Relaxed structures: La2Pt2Pd4B

Biaxial strain was applied to La2Pt2Pd4B in the (001) plane. Positive strain is tensile. The atoms and the rest of the lattice relaxed, so that the only stress is the imposed one.

La2Pt2Pd4B (I4/mmm), relaxed in PBEsol (VASP):
{"group": "I4/mmm", "cell": {"a": 5.998, "c": 8.485}, "sites": [["B", "2a", 0, 0, 0], ["La", "4d", 0, 0.5, 0.25], ["Pd", "8h", 0.2388, 0.2388, 0.5], ["Pt", "4e", 0, 0, 0.2488]]}

La2Pt2Pd4B (I4/mmm), -2% biaxial strain in the (001) plane, relaxed in r2SCAN (VASP):
{"group": "I4/mmm", "cell": {"a": 5.947, "c": 8.771}, "sites": [["B", "2a", 0, 0, 0], ["La", "4d", 0, 0.5, 0.25], ["Pd", "8h", 0.2383, 0.2383, 0.5], ["Pt", "4e", 0, 0, 0.2449]]}

La2Pt2Pd4B (I4/mmm), -2% biaxial strain in the (001) plane, relaxed in PBEsol (VASP):
{"group": "I4/mmm", "cell": {"a": 5.878, "c": 8.675}, "sites": [["B", "2a", 0, 0, 0], ["La", "4d", 0, 0.5, 0.25], ["Pd", "8h", 0.2385, 0.2385, 0.5], ["Pt", "4e", 0, 0, 0.2476]]}

La2Pt2Pd4B (I4/mmm), -1% biaxial strain in the (001) plane, relaxed in r2SCAN (VASP):
{"group": "I4/mmm", "cell": {"a": 6.008, "c": 8.673}, "sites": [["B", "2a", 0, 0, 0], ["La", "4d", 0, 0.5, 0.25], ["Pd", "8h", 0.2382, 0.2382, 0.5], ["Pt", "4e", 0, 0, 0.2453]]}

La2Pt2Pd4B (I4/mmm), -1% biaxial strain in the (001) plane, relaxed in PBEsol (VASP):
{"group": "I4/mmm", "cell": {"a": 5.938, "c": 8.581}, "sites": [["B", "2a", 0, 0, 0], ["La", "4d", 0, 0.5, 0.25], ["Pd", "8h", 0.2386, 0.2386, 0.5], ["Pt", "4e", 0, 0, 0.2481]]}

La2Pt2Pd4B (I4/mmm), +1% biaxial strain in the (001) plane, relaxed in r2SCAN (VASP):
{"group": "I4/mmm", "cell": {"a": 6.129, "c": 8.476}, "sites": [["B", "2a", 0, 0, 0], ["La", "4d", 0, 0.5, 0.25], ["Pd", "8h", 0.2382, 0.2382, 0.5], ["Pt", "4e", 0, 0, 0.2469]]}

La2Pt2Pd4B (I4/mmm), +1% biaxial strain in the (001) plane, relaxed in PBEsol (VASP):
{"group": "I4/mmm", "cell": {"a": 6.058, "c": 8.379}, "sites": [["B", "2a", 0, 0, 0], ["La", "4d", 0, 0.5, 0.25], ["Pd", "8h", 0.2392, 0.2392, 0.5], ["Pt", "4e", 0, 0, 0.2502]]}

La2Pt2Pd4B (I4/mmm), +2% biaxial strain in the (001) plane, relaxed in r2SCAN (VASP):
{"group": "I4/mmm", "cell": {"a": 6.19, "c": 8.366}, "sites": [["B", "2a", 0, 0, 0], ["La", "4d", 0, 0.5, 0.25], ["Pd", "8h", 0.2385, 0.2385, 0.5], ["Pt", "4e", 0, 0, 0.2484]]}

La2Pt2Pd4B (I4/mmm), +2% biaxial strain in the (001) plane, relaxed in PBEsol (VASP):
{"group": "I4/mmm", "cell": {"a": 6.118, "c": 8.267}, "sites": [["B", "2a", 0, 0, 0], ["La", "4d", 0, 0.5, 0.25], ["Pd", "8h", 0.2398, 0.2398, 0.5], ["Pt", "4e", 0, 0, 0.252]]}

La2Pt2Pd4B (I4/mmm), +2% biaxial strain in the (001) plane, other dimensions held, relaxed in r2SCAN (VASP):
{"group": "I4/mmm", "cell": {"a": 6.19, "c": 8.578}, "sites": [["B", "2a", 0, 0, 0], ["La", "4d", 0, 0.5, 0.25], ["Pd", "8h", 0.2383, 0.2383, 0.5], ["Pt", "4e", 0, 0, 0.2442]]}

La2Pt2Pd4B (I4/mmm), +2% biaxial strain in the (001) plane, other dimensions held, relaxed in PBEsol (VASP):
{"group": "I4/mmm", "cell": {"a": 6.118, "c": 8.485}, "sites": [["B", "2a", 0, 0, 0], ["La", "4d", 0, 0.5, 0.25], ["Pd", "8h", 0.2394, 0.2394, 0.5], ["Pt", "4e", 0, 0, 0.2479]]}
